Crystal record: Ti3Cu4Si2 (P-62m)

Ti3Cu4Si2 was modelled from Ti3Cu4Ge2 (P-62m) by replacing Ge by Si.

The geometry is from r2SCAN (500 eV cutoff) under symmetry constraints. Values from the hybrid HSE06, PBEsol and the machine-learned potential MACE-MPA-0 follow a separate relaxation.

Computing times, on virtual CPUs of a shared AMD EPYC server
Method | k-points | One run
r2SCAN | 6×6×8 | 60 s on 1 CPU
PBEsol | 6×6×8 | 37 s on 1 CPU
r2SCAN+SOC | 6×6×8 | 2.7 min on 1 CPU
HSE06 | 6×6×8 | 69 s on 6 CPUs
HSE12s | 6×6×8 | 71 s on 6 CPUs
MACE-MPA-0 | n/a | under 1 s on 1 CPU
One run is the wall time to compute the 9-atom cell from scratch, at fixed geometry with those k-points, plus any analysis of its bands, orbitals and charges, which differs between methods.

HSE06 tends to make a metal's bands too wide and its moments too large, so a GGA is often nearer to measurement. The density of states is a broadened average over interpolated bands, and can be 20% or more from the value at the Fermi level itself.

The crystal is hexagonal (P-62m). Its primitive cell in POSCAR format:
Ti3Cu4Si2
1.0
6.0612 0 0
-3.0306 5.2491 0
0 0 3.8194
Ti Cu Si
3 4 2
Direct
0.4175 0 0
0.5825 0.5825 0
0 0.4175 0
0 0 0
0.7525 0 0.5
0.2475 0.2475 0.5
0 0.7525 0.5
0.3333 0.6667 0.5
0.6667 0.3333 0.5

At 0 K, r2SCAN finds no imaginary vibration in a supercell of 144 atoms.

Formation energy (eV/atom): r2SCAN gives −0.448, HSE06 gives −0.408, PBEsol gives −0.472, MACE-MPA-0 gives −0.401
Volume per atom (Å³): r2SCAN gives 13.50, HSE06 gives 13.60, PBEsol gives 13.30, MACE-MPA-0 gives 13.89
Bulk modulus (GPa): PBEsol gives 163, MACE-MPA-0 gives 140
Density of states at E_F (states/eV per atom): r2SCAN gives 0.43, HSE06 gives 0.33, PBEsol gives 0.47
Shear modulus (GPa): PBEsol gives 88, MACE-MPA-0 gives 63
Debye temperature from elasticity (K): PBEsol gives 522, MACE-MPA-0 gives 447
Highest phonon at Γ (cm⁻¹): PBEsol gives 389, MACE-MPA-0 gives 339

It has no band gap in r2SCAN, and the states at the Fermi level are mainly Ti d. It has none in HSE06 or HSE12s either.